Computed properties of ScPtPd2 (P4/mmm)

ScPtPd2 was built from HfPtPd2 (P4/mmm) by replacing Hf by Sc.

Our DFT code relaxed the cell in r2SCAN, with our DFT code's soft PAW datasets, plane waves to 500 eV, Gaussian smearing of 0.1 eV. A copy was also relaxed with the hybrid HSE06 (our DFT code).

Computing times, on virtual CPUs of a shared AMD EPYC server
Method | k-points | One run
r2SCAN (our DFT code) | 9×9×9 | 25 s on 1 CPU
SCAN (VASP) | 9×9×9 | not given
mBEEF (VASP) | 9×9×9 | not given
HSE06 (our DFT code) | 7×7×7 | 45 s on 2 CPUs
HSEsol+SOC (our DFT code) | 7×7×7 | 1.7 min on 8 CPUs
One run is the wall time to compute the 4-atom cell from scratch, at fixed geometry with those k-points, plus any analysis of its bands, orbitals and charges, which differs between methods.

The plasma energy is the unscreened one, from the bands' slopes on the Fermi surface, which was sampled on a fine grid of its own, and not on the k-mesh. It is not the plasmon's energy, which is shifted by transitions between bands. Among metals that have been measured, Drude fits to optical data mostly come within 10% of such values for simple and noble metals. They are up to about 40% lower for transition metals and their compounds, and lower still for strongly correlated ones. The mean over directions is a root mean square. Spin-orbit coupling can matter with Pt: in tests on metals with 5d elements, it lowered the plasma energy by 5% typically and 17% at most. The resistivity is only the part that phonons cause in a perfect, ordered crystal, by the Boltzmann equation with harmonic phonons and no thermal expansion. In tests, half of 74 compounds measured 1.1 to 2 times r2SCAN's value, or 1.2 to 2.1 times PBEsol's, in part from their defects. A quarter measured more, carbides often several times as much, and a few about a third less than was computed. Spin-orbit coupling is left out, and can matter with Pt: in tests with Ta, W, Re, Ir and Pt, leaving it out put the resistivity 4 to 36% low. The mean over directions is the inverse of the mean conductivity, and is near a polycrystal's value. HSE06 tends to make a metal's bands too wide and its moments too large, so a GGA is often nearer to measurement.

The crystal is tetragonal (P4/mmm). Its primitive cell in fractional coordinates:
a, b, c = 3.981, 3.981, 3.963 Å; α, β, γ = 90°, 90°, 90°
Pd 0 0.5 0.5
Pd 0.5 0 0.5
Sc 0 0 0
Pt 0.5 0.5 0

At 0 K, r2SCAN finds no imaginary vibration in a supercell of 108 atoms.

Formation energy (eV/atom): r2SCAN gives −0.973, HSE06 gives −1.093
Volume per atom (Å³): r2SCAN gives 15.70, HSE06 gives 15.74
Resistivity from phonons at 300 K (mean over directions), in μΩ cm: r2SCAN gives 11.6
Drude plasma energy (mean over directions), in eV: r2SCAN gives 5.02

It has no band gap in r2SCAN, and the states at the Fermi level are mainly Pd d and Pt d. It has none in HSE06 or HSEsol+SOC either.